Relaxed structures: Cd5HgSeTe5

One point defect at a time was put into Cd5HgSeTe5: Cd vacancy (site 4 of 5); Cd vacancy (site 5 of 5); Te interstitial. The perfect cell has 36 atoms. Its lattice was held, and the atoms relaxed.

Cd5HgSeTe5 (P3m1), relaxed in r2SCAN:
{"group": "P3m1", "cell": {"a": 4.588, "c": 22.525}, "sites": [["Cd", "1a", 0, 0, 0.1617], ["Cd", "1a", 0, 0, 0.8417], ["Cd", "1b", "1/3", "2/3", 0.3315], ["Cd", "1b", "1/3", "2/3", 0.6717], ["Cd", "1b", "1/3", "2/3", 0.9917], ["Hg", "1a", 0, 0, 0.5021], ["Se", "1a", 0, 0, 0.9599], ["Te", "1a", 0, 0, 0.2878], ["Te", "1a", 0, 0, 0.6283], ["Te", "1b", "1/3", "2/3", 0.1181], ["Te", "1b", "1/3", "2/3", 0.4576], ["Te", "1b", "1/3", "2/3", 0.7979]]}

Cd5HgSeTe5 (P3m1), relaxed in PBEsol:
{"group": "P3m1", "cell": {"a": 4.541, "c": 22.3}, "sites": [["Cd", "1a", 0, 0, 0.1584], ["Cd", "1a", 0, 0, 0.8382], ["Cd", "1b", "1/3", "2/3", 0.0083], ["Cd", "1b", "1/3", "2/3", 0.3283], ["Cd", "1b", "1/3", "2/3", 0.6685], ["Hg", "1a", 0, 0, 0.498], ["Se", "1a", 0, 0, 0.04], ["Te", "1a", 0, 0, 0.3718], ["Te", "1a", 0, 0, 0.7121], ["Te", "1b", "1/3", "2/3", 0.2022], ["Te", "1b", "1/3", "2/3", 0.5424], ["Te", "1b", "1/3", "2/3", 0.8818]]}

A neutral Cd vacancy (site 4 of 5) in Cd5HgSeTe5 (P3m1), 36-atom cell, spin-polarized, relaxed in r2SCAN:
{"group": "P31m", "cell": {"a": 7.946, "c": 22.525}, "sites": [["Cd", "1a", 0, 0, 0.01], ["Cd", "1a", 0, 0, 0.6675], ["Cd", "2b", "1/3", "2/3", 0.0111], ["Cd", "2b", "1/3", "2/3", 0.3328], ["Cd", "2b", "1/3", "2/3", 0.6661], ["Cd", "3c", 0, 0.666, 0.8387], ["Cd", "3c", 0, 0.6803, 0.1619], ["Hg", "3c", 0, 0.667, 0.4891], ["Se", "3c", 0, 0.6674, 0.0425], ["Te", "1a", 0, 0, 0.2145], ["Te", "1a", 0, 0, 0.5415], ["Te", "1a", 0, 0, 0.8822], ["Te", "2b", "1/3", "2/3", 0.2042], ["Te", "2b", "1/3", "2/3", 0.5395], ["Te", "2b", "1/3", "2/3", 0.8832], ["Te", "3c", 0, 0.6658, 0.7116], ["Te", "3c", 0, 0.6932, 0.367]]}

A neutral Cd vacancy (site 4 of 5) in Cd5HgSeTe5 (P3m1), 36-atom cell, spin-polarized, relaxed in PBEsol:
{"group": "P31m", "cell": {"a": 7.866, "c": 22.3}, "sites": [["Cd", "1a", 0, 0, 0.3325], ["Cd", "1a", 0, 0, 0.9904], ["Cd", "2b", "1/3", "2/3", 0.3352], ["Cd", "2b", "1/3", "2/3", 0.6667], ["Cd", "2b", "1/3", "2/3", 0.9883], ["Cd", "3c", 0, 0.3179, 0.837], ["Cd", "3c", 0, 0.3347, 0.1616], ["Hg", "3c", 0, 0.3315, 0.5115], ["Se", "3c", 0, 0.3319, 0.9567], ["Te", "1a", 0, 0, 0.1182], ["Te", "1a", 0, 0, 0.4585], ["Te", "1a", 0, 0, 0.7818], ["Te", "2b", "1/3", "2/3", 0.1165], ["Te", "2b", "1/3", "2/3", 0.4618], ["Te", "2b", "1/3", "2/3", 0.7953], ["Te", "3c", 0, 0.301, 0.6342], ["Te", "3c", 0, 0.335, 0.2888]]}

A neutral Cd vacancy (site 5 of 5) in Cd5HgSeTe5 (P3m1), 36-atom cell, spin-polarized, relaxed in r2SCAN:
{"group": "P31m", "cell": {"a": 7.946, "c": 22.525}, "sites": [["Cd", "1a", 0, 0, 0.8406], ["Cd", "2b", "1/3", "2/3", 0.1621], ["Cd", "2b", "1/3", "2/3", 0.8413], ["Cd", "3c", 0, 0.3238, 0.014], ["Cd", "3c", 0, 0.3321, 0.3215], ["Cd", "3c", 0, 0.3339, 0.6687], ["Hg", "1a", 0, 0, 0.4954], ["Hg", "2b", "1/3", "2/3", 0.4936], ["Se", "1a", 0, 0, 0.047], ["Se", "2b", "1/3", "2/3", 0.0422], ["Te", "1a", 0, 0, 0.3707], ["Te", "1a", 0, 0, 0.7126], ["Te", "2b", "1/3", "2/3", 0.3686], ["Te", "2b", "1/3", "2/3", 0.7132], ["Te", "3c", 0, 0.3078, 0.1978], ["Te", "3c", 0, 0.3329, 0.8842], ["Te", "3c", 0, 0.3344, 0.5416]]}

A neutral Cd vacancy (site 5 of 5) in Cd5HgSeTe5 (P3m1), 36-atom cell, spin-polarized, relaxed in PBEsol:
{"group": "P31m", "cell": {"a": 7.866, "c": 22.3}, "sites": [["Cd", "1a", 0, 0, 0.1599], ["Cd", "2b", "1/3", "2/3", 0.1586], ["Cd", "2b", "1/3", "2/3", 0.8377], ["Cd", "3c", 0, 0.6657, 0.3316], ["Cd", "3c", 0, 0.6688, 0.6792], ["Cd", "3c", 0, 0.6795, 0.9856], ["Hg", "1a", 0, 0, 0.5041], ["Hg", "2b", "1/3", "2/3", 0.507], ["Se", "1a", 0, 0, 0.9483], ["Se", "2b", "1/3", "2/3", 0.9577], ["Te", "1a", 0, 0, 0.2877], ["Te", "1a", 0, 0, 0.6291], ["Te", "2b", "1/3", "2/3", 0.2865], ["Te", "2b", "1/3", "2/3", 0.6322], ["Te", "3c", 0, 0.665, 0.4586], ["Te", "3c", 0, 0.6675, 0.1153], ["Te", "3c", 0, 0.6986, 0.803]]}

A neutral Te interstitial in Cd5HgSeTe5 (P3m1), 36-atom cell, relaxed in r2SCAN:
37
Lattice="6.8814 3.973 0 6.8814 -3.973 0 0 0 -22.5254" pbc="T T T"
Cd 4.986 -2.762 -22.476
Cd 2.504 0.839 -22.494
Cd 6.5 1.476 -22.499
Te 2.164 1.246 -19.731
Te 6.723 1.338 -19.712
Te 11.391 1.329 -19.728
Cd 9.061 -0.031 -18.929
Cd 4.465 -0.005 -18.707
Cd 13.635 -0.015 -18.681
Te 9.054 0.028 -16.075
Te 4.476 0.013 -15.904
Te 13.641 0.017 -15.885
Cd 9.064 -2.578 -15.03
Cd 6.802 1.318 -14.984
Cd 11.306 1.32 -14.992
Te 9.043 -2.54 -12.212
Te 6.777 1.367 -12.167
Te 11.301 1.365 -12.177
Hg 6.761 -3.898 -11.283
Hg 4.434 0.064 -11.279
Hg 9.041 0.051 -11.077
Te 6.781 -3.838 -8.448
Te 4.408 0.106 -8.447
Te 9.041 0.096 -8.284
Cd 4.511 -2.521 -7.463
Cd 6.679 1.463 -7.537
Cd 9.046 -2.576 -7.331
Te 6.584 1.512 -4.72
Te 4.492 -2.493 -4.649
Te 9.038 -2.518 -4.508
Cd 8.944 0.239 -3.939
Cd 6.721 -3.857 -3.598
Cd 4.45 0.103 -3.522
Te 9.003 1.054 -1.216
Se 10.535 -1.013 -1.013
Se 4.779 -0.258 -0.896
Se 0.233 -0.01 -0.95

A neutral Te interstitial in Cd5HgSeTe5 (P3m1), 36-atom cell, relaxed in PBEsol:
37
Lattice="6.8121 3.9329 0 6.8121 -3.9329 0 0 0 -22.3003" pbc="T T T"
Cd 2.486 0.867 -22.262
Cd 6.444 1.419 -22.282
Cd 4.934 -2.79 -22.25
Te 8.961 -2.686 -19.529
Te 6.665 1.335 -19.518
Te 11.282 1.323 -19.53
Cd 8.976 -0.018 -18.73
Cd 4.431 0.007 -18.524
Cd 13.502 -0.007 -18.494
Te 8.964 0.035 -15.91
Te 4.434 0.016 -15.746
Te 13.506 0.021 -15.724
Cd 8.976 -2.548 -14.881
Cd 6.733 1.309 -14.831
Cd 11.195 1.312 -14.84
Te 8.948 -2.511 -12.092
Te 11.183 1.353 -12.052
Te 6.704 1.355 -12.041
Hg 6.69 -3.855 -11.165
Hg 4.382 0.066 -11.162
Hg 8.945 0.053 -10.967
Te 6.714 -3.798 -8.359
Te 4.356 0.105 -8.359
Te 8.949 0.093 -8.195
Cd 6.609 1.446 -7.465
Cd 4.464 -2.497 -7.385
Cd 8.953 -2.548 -7.241
Te 6.493 1.494 -4.675
Te 4.436 -2.472 -4.598
Te 8.938 -2.491 -4.446
Cd 8.833 0.243 -3.908
Cd 6.643 -3.825 -3.56
Cd 4.393 0.094 -3.474
Te 8.931 1.088 -1.22
Se 10.461 -1.016 -1.083
Se 4.713 -0.282 -0.876
Se 0.257 -0.044 -0.942
